Relaxed structures: SnHgSeTe

In strained SnHgSeTe, one Hg atom in 8 (next to 1 Se and 5 Te) was replaced by Al, Ga or In. All runs used one cell of 32 atoms, in which the atoms and the lattice normal to the strained plane relaxed.

Al substituting for Hg (next to 1 Se and 5 Te) in SnHgSeTe (Pm), under -1.6% of biaxial strain in the (100) plane ({100} on the underlying tetragonal axes), 1 in 8, relaxed in rVV10:
32
Lattice="0 -0.019 8.7993 -8.5212 -0.0095 4.3997 0 -12.3203 -4.3948" pbc="T T T"
Hg -0.004 -7.713 -1.051
Se -0.004 -4.658 -1.113
Te -4.401 -10.739 -0.998
Hg -2.154 -10.619 1.102
Al -6.391 -10.446 1.103
Se -6.391 -7.872 1.111
Se -2.115 -7.641 1.098
Sn -2.141 -4.796 1.115
Te -2.154 -1.485 1.094
Te -8.382 -10.744 3.2
Te -4.4 -10.744 3.2
Hg -4.257 -7.722 3.349
Hg -0.009 -7.724 3.283
Se -4.257 -4.668 3.286
Se -0.005 -4.665 3.288
Sn -4.267 -1.7 3.322
Hg -6.391 -10.667 5.5
Hg -2.107 -10.629 5.501
Se -2.145 -7.651 5.498
Se -6.391 -7.56 5.518
Sn -6.391 -4.78 5.517
Sn -2.12 -4.806 5.514
Te -2.106 -1.494 5.494
Te -6.391 -1.248 5.495
Hg -4.252 -7.733 7.682
Se -4.256 -4.674 7.688
Sn -8.516 -1.711 7.671
Sn -4.265 -1.711 7.671
Te -8.381 -10.758 7.801
Sn -6.391 -4.82 9.915
Te -6.391 -1.681 9.893
Sn -8.515 -1.719 12.121

Ga substituting for Hg (next to 1 Se and 5 Te) in SnHgSeTe (Pm), under -1.6% of biaxial strain in the (100) plane ({100} on the underlying tetragonal axes), 1 in 8, relaxed in rVV10:
32
Lattice="0 -0.0175 8.7896 -8.5212 -0.0088 4.3948 0 -12.3209 -4.3921" pbc="T T T"
Te -4.316 -10.722 -1.054
Hg -0.001 -7.719 -1.06
Se 0 -4.657 -1.111
Hg -2.121 -10.633 1.099
Ga -6.391 -10.456 1.102
Se -6.391 -7.717 1.118
Se -2.128 -7.625 1.087
Sn -2.137 -4.806 1.111
Te -2.145 -1.505 1.093
Te -8.467 -10.729 3.252
Te -4.315 -10.729 3.252
Hg -4.26 -7.728 3.335
Hg -0.005 -7.727 3.287
Se -4.26 -4.666 3.284
Se -0.002 -4.664 3.282
Sn -4.268 -1.72 3.31
Hg -6.391 -10.659 5.494
Hg -2.139 -10.642 5.494
Se -6.391 -7.58 5.517
Se -2.132 -7.634 5.482
Sn -6.391 -4.784 5.508
Sn -2.123 -4.815 5.505
Te -2.116 -1.514 5.488
Te -6.391 -1.343 5.488
Te -8.466 -10.74 7.736
Hg -4.256 -7.736 7.682
Se -4.259 -4.673 7.677
Sn -8.516 -1.731 7.668
Sn -4.266 -1.731 7.668
Sn -6.391 -4.832 9.902
Te -6.391 -1.602 9.882
Sn -8.514 -1.738 12.099

In substituting for Hg (next to 1 Se and 5 Te) in SnHgSeTe (Pm), under -1.6% of biaxial strain in the (100) plane ({100} on the underlying tetragonal axes), 1 in 8, relaxed in rVV10:
32
Lattice="0 -0.0003 8.8573 -8.5212 -0.0002 4.4287 0 -12.3295 -4.4511" pbc="T T T"
Te -4.281 -10.723 -1.136
Hg -0.009 -7.71 -1.109
Se -0.002 -4.656 -1.096
Hg -2.182 -10.618 1.086
In -6.391 -10.54 1.087
Se -6.391 -7.671 1.101
Se -2.138 -7.62 1.084
Sn -2.137 -4.798 1.083
Te -2.135 -1.496 1.112
Te -8.503 -10.724 3.309
Te -4.279 -10.724 3.309
Hg -4.252 -7.71 3.319
Hg -0.008 -7.71 3.272
Se -4.259 -4.657 3.333
Se -0.001 -4.656 3.332
Sn -4.26 -1.717 3.327
Sn -0.002 -1.716 3.318
Hg -6.391 -10.636 5.514
Hg -2.079 -10.618 5.514
Se -6.391 -7.585 5.529
Se -2.123 -7.62 5.512
Sn -6.391 -4.797 5.513
Sn -2.124 -4.798 5.512
Te -2.126 -1.496 5.54
Te -6.391 -1.415 5.54
Te -8.501 -10.723 7.722
Hg -4.253 -7.71 7.701
Sn -4.259 -1.717 7.747
Se -4.26 -4.657 7.761
Sn -0.001 -1.718 7.756
Sn -6.391 -4.786 9.941
Te -6.391 -1.558 9.968
